Relaxed structures: Ba2ScRuO6

In Ba2ScRuO6, one Ba atom in 6 was replaced by Rb, La or Eu. All runs used one cell of 30 atoms, in which the atoms and the lattice relaxed.

Ba2ScRuO6 (Fm-3m), spin-polarized, not the ground state, relaxed in PBEsol:
{"group": "Fm-3m", "cell": {"a": 8.081}, "sites": [["Ba", "8c", 0.25, 0.25, 0.25], ["O", "24e", 0, 0, 0.2582], ["Ru", "4b", 0, 0, 0.5], ["Sc", "4a", 0, 0, 0]]}

Rb substituting for Ba in Ba2ScRuO6 (Fm-3m), 1 in 6, spin-polarized, not the ground state, relaxed in PBEsol:
{"group": "I-4m2", "cell": {"a": 5.705, "c": 24.203}, "sites": [["Ba", "2a", 0, 0, 0], ["Ba", "4e", 0, 0, 0.1666], ["Ba", "4e", 0, 0, 0.3346], ["O", "4f", 0, 0.5, 0.004], ["O", "4f", 0, 0.5, 0.1641], ["O", "4f", 0, 0.5, 0.6695], ["O", "8h", 0.2412, 0.2588, 0.75], ["O", "16j", 0.2372, 0.256, 0.0849], ["Rb", "2b", 0, 0, 0.5], ["Ru", "2d", 0, 0.5, 0.75], ["Ru", "4f", 0, 0.5, 0.0831], ["Sc", "2c", 0, 0.5, 0.25], ["Sc", "4f", 0, 0.5, 0.5821]]}

Rb substituting for Ba in Ba2ScRuO6 (Fm-3m), 1 in 6, spin-polarized, not the ground state, relaxed in HSE06:
{"group": "I-4m2", "cell": {"a": 5.73, "c": 24.258}, "sites": [["Ba", "2a", 0, 0, 0], ["Ba", "4e", 0, 0, 0.1666], ["Ba", "4e", 0, 0, 0.3342], ["O", "4f", 0, 0.5, 0.0048], ["O", "4f", 0, 0.5, 0.1632], ["O", "4f", 0, 0.5, 0.6696], ["O", "8h", 0.2404, 0.2596, 0.75], ["O", "16j", 0.2347, 0.2565, 0.0847], ["Rb", "2b", 0, 0, 0.5], ["Ru", "2d", 0, 0.5, 0.75], ["Ru", "4f", 0, 0.5, 0.0827], ["Sc", "2c", 0, 0.5, 0.25], ["Sc", "4f", 0, 0.5, 0.5829]]}

La substituting for Ba in Ba2ScRuO6 (Fm-3m), 1 in 6, spin-polarized, not the ground state, relaxed in PBEsol:
{"group": "I-4m2", "cell": {"a": 5.699, "c": 24.134}, "sites": [["Ba", "2a", 0, 0, 0], ["Ba", "4e", 0, 0, 0.1671], ["Ba", "4e", 0, 0, 0.3333], ["La", "2b", 0, 0, 0.5], ["O", "4f", 0, 0.5, 0.0015], ["O", "4f", 0, 0.5, 0.1628], ["O", "4f", 0, 0.5, 0.6685], ["O", "8h", 0.2428, 0.2572, 0.75], ["O", "16j", 0.2358, 0.2497, 0.4208], ["Ru", "2d", 0, 0.5, 0.75], ["Ru", "4f", 0, 0.5, 0.0819], ["Sc", "2c", 0, 0.5, 0.25], ["Sc", "4f", 0, 0.5, 0.5834]]}

La substituting for Ba in Ba2ScRuO6 (Fm-3m), 1 in 6, spin-polarized, not the ground state, relaxed in HSE06:
{"group": "I-4m2", "cell": {"a": 5.729, "c": 24.152}, "sites": [["Ba", "2a", 0, 0, 0], ["Ba", "4e", 0, 0, 0.1658], ["Ba", "4e", 0, 0, 0.3344], ["La", "2b", 0, 0, 0.5], ["O", "4f", 0, 0.5, 0.0024], ["O", "4f", 0, 0.5, 0.1624], ["O", "4f", 0, 0.5, 0.6695], ["O", "8h", 0.2408, 0.2592, 0.75], ["O", "16j", 0.236, 0.2488, 0.4208], ["Ru", "2d", 0, 0.5, 0.75], ["Ru", "4f", 0, 0.5, 0.082], ["Sc", "2c", 0, 0.5, 0.25], ["Sc", "4f", 0, 0.5, 0.5828]]}

Eu substituting for Ba in Ba2ScRuO6 (Fm-3m), 1 in 6, spin-polarized, not the ground state, relaxed in PBEsol:
{"group": "I-4m2", "cell": {"a": 5.693, "c": 24.118}, "sites": [["Ba", "2a", 0, 0, 0], ["Ba", "4e", 0, 0, 0.1667], ["Ba", "4e", 0, 0, 0.3339], ["Eu", "2b", 0, 0, 0.5], ["O", "4f", 0, 0.5, 0.002], ["O", "4f", 0, 0.5, 0.163], ["O", "4f", 0, 0.5, 0.6686], ["O", "8h", 0.2425, 0.2575, 0.75], ["O", "16j", 0.237, 0.2523, 0.4199], ["Ru", "2d", 0, 0.5, 0.75], ["Ru", "4f", 0, 0.5, 0.0819], ["Sc", "2c", 0, 0.5, 0.25], ["Sc", "4f", 0, 0.5, 0.5828]]}

Eu substituting for Ba in Ba2ScRuO6 (Fm-3m), 1 in 6, spin-polarized, not the ground state, relaxed in HSE06:
{"group": "I-4m2", "cell": {"a": 5.718, "c": 24.242}, "sites": [["Ba", "2a", 0, 0, 0], ["Ba", "4e", 0, 0, 0.1665], ["Ba", "4e", 0, 0, 0.334], ["Eu", "2b", 0, 0, 0.5], ["O", "4f", 0, 0.5, 0.0026], ["O", "4f", 0, 0.5, 0.1628], ["O", "4f", 0, 0.5, 0.6694], ["O", "8h", 0.241, 0.259, 0.75], ["O", "16j", 0.2376, 0.2559, 0.4187], ["Ru", "2d", 0, 0.5, 0.75], ["Ru", "4f", 0, 0.5, 0.0823], ["Sc", "2c", 0, 0.5, 0.25], ["Sc", "4f", 0, 0.5, 0.5826]]}
